Relaxed structures: VNbO4

In VNbO4, the spins of the V atoms were started parallel, alternating in sign from one plane of V to the next, or absent. The atoms, the lattice and the sizes of the moments relaxed in each state.

VNbO4 (P-421m), spins ferromagnetic, relaxed in PBEsol (VASP):
{"group": "P-42_1m", "cell": {"a": 4.679, "c": 5.895}, "sites": [["Nb", "2c", 0, 0.5, 0.1385], ["O", "4e", 0.1973, 0.6973, 0.8733], ["O", "4e", 0.2067, 0.7067, 0.3755], ["V", "2c", 0, 0.5, 0.6157]]}

VNbO4 (P-421m), spins alternating (100) planes, relaxed in PBEsol (VASP):
{"group": "P-42_1m", "cell": {"a": 4.683, "c": 5.883}, "sites": [["Nb", "2c", 0, 0.5, 0.3611], ["O", "4e", 0.1967, 0.6967, 0.6276], ["O", "4e", 0.2065, 0.7065, 0.1249], ["V", "2c", 0, 0.5, 0.8811]]}

VNbO4 (P-421m), no spin, relaxed in PBEsol (VASP):
{"group": "P-42_1m", "cell": {"a": 4.702, "c": 5.76}, "sites": [["Nb", "2c", 0, 0.5, 0.1374], ["O", "4e", 0.1987, 0.6987, 0.8684], ["O", "4e", 0.2091, 0.7091, 0.3836], ["V", "2c", 0, 0.5, 0.6139]]}
